GeSi8C (Imm2)

The starting structure is that of Si (Fd-3m), with 1/10 of the Si replaced by C and 1/10 of the Si replaced by Ge in one ordered arrangement.

PBE: plane-wave DFT (VASP), gave the structure
PET-OMAD-S: machine-learned potential, relaxed for itself
LAK: meta-GGA DFT (VASP), at the PBE geometry

Computing times, on virtual CPUs of a shared server
Method | k-points | One run
PBE (VASP) | 6×6×6 | 4.5 min on 1 CPU
LAK (VASP) | 6×6×6 | 9.9 min on 2 CPUs
PET-OMAD-S | n/a | under 1 s on 1 CPU
One run is the wall time to compute the 10-atom cell from scratch, at fixed geometry with those k-points, plus any analysis of its bands, orbitals and charges, which differs between methods.

The formation energy's elemental references include diamond-cubic C.

Property | Method and value
Band gap (eV) | PBE gives 0.00, LAK gives 0.19
Formation energy (eV/atom) | PBE gives 0.183, PET-OMAD-S gives 0.150
Volume per atom (Å³) | PBE gives 18.41, PET-OMAD-S gives 17.95
Bulk modulus (GPa) | PBE gives 96, PET-OMAD-S gives 99
Highest TO phonon at Γ (cm⁻¹) | PBE gives 546, PET-OMAD-S gives 570

It has no band gap in PBE.

At 0 K, PBE finds no imaginary vibration at the zone centre. In PBE it is unstable against its elements.

data_GeSi8C
_symmetry_space_group_name_H-M 'Imm2'
_symmetry_Int_Tables_number 44
_cell_length_a 3.728
_cell_length_b 3.728
_cell_length_c 26.489
_cell_angle_alpha 90
_cell_angle_beta 90
_cell_angle_gamma 90
loop_
_atom_site_label
_atom_site_fract_x
_atom_site_fract_y
_atom_site_fract_z
C1 0 0 0.9011
Si1 0 0.5 0.3645
Si2 0.5 0 0.2549
Si3 0 0.5 0.1492
Si4 0 0 0.7022
Si5 0.5 0 0.0434
Si6 0 0 0.0963
Si7 0.5 0 0.4381
Si8 0 0 0.4908
Ge1 0 0 0.3096